Relaxed structures: Ti2CN

In Ti2CN, one Ti atom in 14 was replaced by V or Mo. All runs used one cell of 28 atoms, in which the atoms and the lattice relaxed.

V substituting for Ti in Ti2CN (R-3m), 1 in 14, relaxed in PBEsol (Quantum ESPRESSO):
{"group": "R3", "cell": {"a": 7.919, "c": 14.718}, "sites": [["C", "3a", 0, 0, 0.9999], ["C", "9b", 0.0476, 0.8093, 0.6664], ["C", "9b", 0.1452, 0.4315, 0.9994], ["N", "3a", 0, 0, 0.5], ["N", "9b", 0.0465, 0.8105, 0.1671], ["N", "9b", 0.1424, 0.4286, 0.5001], ["Ti", "3a", 0, 0, 0.7494], ["Ti", "9b", 0.0478, 0.8096, 0.4159], ["Ti", "9b", 0.0479, 0.8082, 0.9167], ["Ti", "9b", 0.1415, 0.4295, 0.7494], ["Ti", "9b", 0.1428, 0.4273, 0.25], ["V", "3a", 0, 0, 0.2556]]}

Mo substituting for Ti in Ti2CN (R-3m), 1 in 14, relaxed in PBEsol (Quantum ESPRESSO):
{"group": "R3", "cell": {"a": 7.946, "c": 14.765}, "sites": [["C", "3a", 0, 0, 0], ["C", "9b", 0.0468, 0.8088, 0.6663], ["C", "9b", 0.1409, 0.4259, 0.001], ["Mo", "3a", 0, 0, 0.257], ["N", "3a", 0, 0, 0.5001], ["N", "9b", 0.0472, 0.8071, 0.166], ["N", "9b", 0.1425, 0.4292, 0.5002], ["Ti", "3a", 0, 0, 0.7494], ["Ti", "9b", 0.0473, 0.8083, 0.9168], ["Ti", "9b", 0.0484, 0.81, 0.4157], ["Ti", "9b", 0.1402, 0.4287, 0.7486], ["Ti", "9b", 0.1429, 0.4282, 0.25]]}
